Relaxed structures: VHfTaS6

The V and Hf atoms of VHfTaS6 were arranged in different patterns on the sites that they share. All patterns used one cell of 18 atoms with 4 of these sites, and the atoms and the lattice relaxed.

VHfTaS6 (R3), spin-polarized, relaxed in r2SCAN+D3(BJ) (VASP):
{"group": "R3", "cell": {"a": 5.995, "c": 17.398}, "sites": [["Hf", "3a", 0, 0, 0.3335], ["S", "9b", 0.01, 0.6752, 0.5838], ["S", "9b", 0.0101, 0.3348, 0.7495], ["Ta", "3a", 0, 0, 0.6665], ["V", "3a", 0, 0, 0.0001]]}

VHfTaS6 (R-3), R-3 order with 100% unlike pairs, spin-polarized, relaxed in rev-vdW-DF2 (VASP):
{"group": "R-3", "cell": {"a": 5.945, "c": 34.645}, "sites": [["Hf", "6c", 0, 0, 0.0833], ["S", "18f", 0.0048, 0.3462, 0.1257], ["S", "18f", 0.0049, 0.6586, 0.0409], ["Ta", "6c", 0, 0, 0.25], ["V", "6c", 0, 0, 0.4166]]}

VHfTaS6 (R-3), R-3 order with 0% unlike pairs, spin-polarized, relaxed in r2SCAN+D3(BJ) (VASP):
{"group": "R-3", "cell": {"a": 5.975, "c": 34.643}, "sites": [["Hf", "6c", 0, 0, 0.1667], ["S", "18f", 0, 0.3372, 0.9599], ["S", "18f", 0.0001, 0.6743, 0.5433], ["Ta", "3a", 0, 0, 0], ["Ta", "3b", 0, 0, 0.5], ["V", "6c", 0, 0, 0.3333]]}

VHfTaS6 (R-3), R-3 order with 0% unlike pairs, spin-polarized, relaxed in rev-vdW-DF2 (VASP):
{"group": "R-3", "cell": {"a": 5.933, "c": 34.528}, "sites": [["Hf", "6c", 0, 0, 0.1667], ["S", "18f", 0.0001, 0.6606, 0.0408], ["S", "18f", 0.0002, 0.6738, 0.5443], ["Ta", "3a", 0, 0, 0], ["Ta", "3b", 0, 0, 0.5], ["V", "6c", 0, 0, 0.3333]]}
